Monoclinic HfZr2Se3TeS2 from first principles

HfZr2Se3TeS2 was built from HfZr2Se3Te3 (Cm; itself made from ZrSe2 by substitution) by replacing 66.7% of the Te by S in an ordered pattern.

Method
Structure relaxed by r2SCAN+D3(BJ) in the program VASP. Also run on that structure: the hybrid HSE06+D3(BJ) (VASP). Relaxed separately: rev-vdW-DF2 (VASP).

Computing times, on virtual CPUs of a shared Intel Xeon server
Method | k-points | One run
r2SCAN+D3(BJ) (VASP) | 8×8×4 | not given
r2SCAN+D3(BJ) (GPAW) | 8×8×4 | 8.3 min on 8 CPUs
rev-vdW-DF2 (VASP) | 8×8×4 | not given
r2SCAN-L (VASP) | 8×8×4 | not given
HSE06+D3(BJ) (VASP) | 5×5×2 | not given
One run is the wall time to compute the 9-atom cell from scratch, at fixed geometry with those k-points, plus any analysis of its bands, orbitals and charges, which differs between methods.

Spin-orbit coupling is left out of the properties listed below, though the crystal holds Te. The formation energy's elemental references include the S8 molecule. The density of states is a broadened average over interpolated bands, and can be 20% or more from the value at the Fermi level itself.

Structure
{"space_group": "Cm (No. 8)", "abc_angstrom": [14.209, 3.765, 8.949], "angles": [90, 105.97, 90], "sites": [["Se", "2a", 0.1942, 0, 0.1394], ["Se", "2a", 0.1407, 0, 0.5305], ["Se", "2a", 0.5286, 0, 0.7958], ["Zr", "2a", 0.001, 0, 0.9909], ["Zr", "2a", 0.3335, 0, 0.6663], ["S", "2a", 0.816, 0, 0.8513], ["Te", "2a", 0.4618, 0, 0.2109], ["S", "2a", 0.8512, 0, 0.4768], ["Hf", "2a", 0.6729, 0, 0.3381]]}

Properties
Band gap (eV): r2SCAN+D3(BJ) gives 0.22, HSE06+D3(BJ) gives 0.53, rev-vdW-DF2 gives 0.00
Formation energy (eV/atom): r2SCAN+D3(BJ) gives −1.573, rev-vdW-DF2 gives −1.387
Volume per atom (Å³): r2SCAN+D3(BJ) gives 25.57, rev-vdW-DF2 gives 25.12
Density of states within 0.4 eV of E_F (states/eV per atom): rev-vdW-DF2 gives 0.21

Stability
Its r2SCAN+D3(BJ) energy of mixing from HfZr2Se3Te3 and HfZr2Se3S3 in the Cm structure is +5 meV/atom.